Relaxed structures: IrO2

In IrO2, one Ir atom in 8 was replaced by Li or Pd. All runs used one cell of 24 atoms, in which the atoms and the lattice relaxed.

Li substituting for Ir in IrO2 (P42/mnm), 1 in 8, relaxed in r2SCAN:
{"group": "Immm", "cell": {"a": 6.303, "b": 6.37, "c": 12.528}, "sites": [["Ir", "2c", 0, 0, 0.5], ["Ir", "4i", 0, 0, 0.2462], ["Ir", "4j", 0, 0.5, 0.1207], ["Ir", "4j", 0, 0.5, 0.3731], ["Li", "2a", 0, 0, 0], ["O", "4g", 0, 0.3116, 0], ["O", "4h", 0, 0.3091, 0.5], ["O", "8l", 0, 0.3085, 0.2483], ["O", "8m", 0.1928, 0, 0.3742], ["O", "8m", 0.1978, 0, 0.1271]]}

Li substituting for Ir in IrO2 (P42/mnm), 1 in 8, relaxed in PBEsol:
{"group": "Immm", "cell": {"a": 6.288, "b": 6.347, "c": 12.509}, "sites": [["Ir", "2c", 0, 0, 0.5], ["Ir", "4i", 0, 0, 0.2465], ["Ir", "4j", 0, 0.5, 0.1209], ["Ir", "4j", 0, 0.5, 0.3731], ["Li", "2a", 0, 0, 0], ["O", "4g", 0, 0.3115, 0], ["O", "4h", 0, 0.3093, 0.5], ["O", "8l", 0, 0.3087, 0.2483], ["O", "8m", 0.1924, 0, 0.3742], ["O", "8m", 0.1971, 0, 0.1272]]}

Li substituting for Ir in IrO2 (P42/mnm), 1 in 8, relaxed in HSE06:
{"group": "Immm", "cell": {"a": 6.253, "b": 6.38, "c": 12.434}, "sites": [["Ir", "2c", 0, 0, 0.5], ["Ir", "4i", 0, 0, 0.2464], ["Ir", "4j", 0, 0.5, 0.1209], ["Ir", "4j", 0, 0.5, 0.3727], ["Li", "2a", 0, 0, 0], ["O", "4g", 0, 0.3132, 0], ["O", "4h", 0, 0.3096, 0.5], ["O", "8l", 0, 0.309, 0.2482], ["O", "8m", 0.1943, 0, 0.3747], ["O", "8m", 0.2, 0, 0.1269]]}

Li substituting for Ir in IrO2 (P42/mnm), 1 in 8, relaxed in HSEsol:
{"group": "Immm", "cell": {"a": 6.21, "b": 6.323, "c": 12.371}, "sites": [["Ir", "2c", 0, 0, 0.5], ["Ir", "4i", 0, 0, 0.2464], ["Ir", "4j", 0, 0.5, 0.1211], ["Ir", "4j", 0, 0.5, 0.3729], ["Li", "2a", 0, 0, 0], ["O", "4g", 0, 0.3124, 0], ["O", "4h", 0, 0.3097, 0.5], ["O", "8l", 0, 0.3091, 0.2483], ["O", "8m", 0.1938, 0, 0.3745], ["O", "8m", 0.1993, 0, 0.1268]]}

Pd substituting for Ir in IrO2 (P42/mnm), 1 in 8, relaxed in r2SCAN:
{"group": "Immm", "cell": {"a": 6.353, "b": 6.362, "c": 12.637}, "sites": [["Ir", "2c", 0, 0, 0.5], ["Ir", "4i", 0, 0, 0.2504], ["Ir", "4j", 0, 0.5, 0.1251], ["Ir", "4j", 0, 0.5, 0.3749], ["O", "4g", 0, 0.3125, 0], ["O", "4h", 0, 0.3084, 0.5], ["O", "8l", 0, 0.3079, 0.2502], ["O", "8m", 0.1924, 0, 0.375], ["O", "8m", 0.1951, 0, 0.1282], ["Pd", "2a", 0, 0, 0]]}

Pd substituting for Ir in IrO2 (P42/mnm), 1 in 8, relaxed in PBEsol:
{"group": "Immm", "cell": {"a": 6.333, "b": 6.336, "c": 12.619}, "sites": [["Ir", "2c", 0, 0, 0.5], ["Ir", "4i", 0, 0, 0.2505], ["Ir", "4j", 0, 0.5, 0.1249], ["Ir", "4j", 0, 0.5, 0.3745], ["O", "4g", 0, 0.3127, 0], ["O", "4h", 0, 0.3088, 0.5], ["O", "8l", 0, 0.3083, 0.25], ["O", "8m", 0.1922, 0, 0.3751], ["O", "8m", 0.1953, 0, 0.1289], ["Pd", "2a", 0, 0, 0]]}

Pd substituting for Ir in IrO2 (P42/mnm), 1 in 8, relaxed in HSE06:
{"group": "Immm", "cell": {"a": 6.332, "b": 6.336, "c": 12.501}, "sites": [["Ir", "2c", 0, 0, 0.5], ["Ir", "4i", 0, 0, 0.2502], ["Ir", "4j", 0, 0.5, 0.1257], ["Ir", "4j", 0, 0.5, 0.3758], ["O", "4g", 0, 0.3108, 0], ["O", "4h", 0, 0.3073, 0.5], ["O", "8l", 0, 0.307, 0.2508], ["O", "8m", 0.1924, 0, 0.1259], ["O", "8m", 0.1936, 0, 0.375], ["Pd", "2a", 0, 0, 0]]}

Pd substituting for Ir in IrO2 (P42/mnm), 1 in 8, relaxed in HSEsol:
{"group": "Immm", "cell": {"a": 6.282, "b": 6.284, "c": 12.44}, "sites": [["Ir", "2c", 0, 0, 0.5], ["Ir", "4i", 0, 0, 0.2501], ["Ir", "4j", 0, 0.5, 0.1257], ["Ir", "4j", 0, 0.5, 0.3759], ["O", "4g", 0, 0.3106, 0], ["O", "4h", 0, 0.3075, 0.5], ["O", "8l", 0, 0.3073, 0.2508], ["O", "8m", 0.1919, 0, 0.1257], ["O", "8m", 0.1932, 0, 0.375], ["Pd", "2a", 0, 0, 0]]}
